Relaxed structures: Sn3Si5

Biaxial strain was applied to Sn3Si5 in the (0001) plane. Positive strain is tensile. The atoms and the rest of the lattice relaxed, so that the only stress is the imposed one.

Sn3Si5 (R3m), relaxed in LDA (VASP):
{"group": "R3m", "cell": {"a": 4.116, "c": 40.312}, "sites": [["Si", "3a", 0, 0, 0.3113], ["Si", "3a", 0, 0, 0.3693], ["Si", "3a", 0, 0, 0.628], ["Si", "3a", 0, 0, 0.8169], ["Si", "3a", 0, 0, 0.8746], ["Sn", "3a", 0, 0, 0.0585], ["Sn", "3a", 0, 0, 0.1277], ["Sn", "3a", 0, 0, 0.5639]]}

Sn3Si5 (R3m), +0.8% biaxial strain in the (0001) plane, relaxed in LDA (VASP):
{"group": "R3m", "cell": {"a": 4.149, "c": 40.16}, "sites": [["Si", "3a", 0, 0, 0.3112], ["Si", "3a", 0, 0, 0.3695], ["Si", "3a", 0, 0, 0.628], ["Si", "3a", 0, 0, 0.8167], ["Si", "3a", 0, 0, 0.8747], ["Sn", "3a", 0, 0, 0.0583], ["Sn", "3a", 0, 0, 0.1279], ["Sn", "3a", 0, 0, 0.5637]]}

Sn3Si5 (R3m), +1.6% biaxial strain in the (0001) plane, relaxed in LDA (VASP):
{"group": "R3m", "cell": {"a": 4.182, "c": 40.013}, "sites": [["Si", "3a", 0, 0, 0.1252], ["Si", "3a", 0, 0, 0.1834], ["Si", "3a", 0, 0, 0.3719], ["Si", "3a", 0, 0, 0.6304], ["Si", "3a", 0, 0, 0.6888], ["Sn", "3a", 0, 0, 0.4365], ["Sn", "3a", 0, 0, 0.872], ["Sn", "3a", 0, 0, 0.9419]]}

Sn3Si5 (R3m), +2.4% biaxial strain in the (0001) plane, relaxed in LDA (VASP):
{"group": "R3m", "cell": {"a": 4.215, "c": 39.872}, "sites": [["Si", "3a", 0, 0, 0.1251], ["Si", "3a", 0, 0, 0.1836], ["Si", "3a", 0, 0, 0.3718], ["Si", "3a", 0, 0, 0.6302], ["Si", "3a", 0, 0, 0.6889], ["Sn", "3a", 0, 0, 0.4367], ["Sn", "3a", 0, 0, 0.8718], ["Sn", "3a", 0, 0, 0.942]]}

Sn3Si5 (R3m), +2.4% biaxial strain in the (0001) plane, other dimensions held, relaxed in LDA (VASP):
{"group": "R3m", "cell": {"a": 4.215, "c": 40.312}, "sites": [["Si", "3a", 0, 0, 0.1252], ["Si", "3a", 0, 0, 0.1834], ["Si", "3a", 0, 0, 0.372], ["Si", "3a", 0, 0, 0.6304], ["Si", "3a", 0, 0, 0.6887], ["Sn", "3a", 0, 0, 0.4366], ["Sn", "3a", 0, 0, 0.8719], ["Sn", "3a", 0, 0, 0.9419]]}
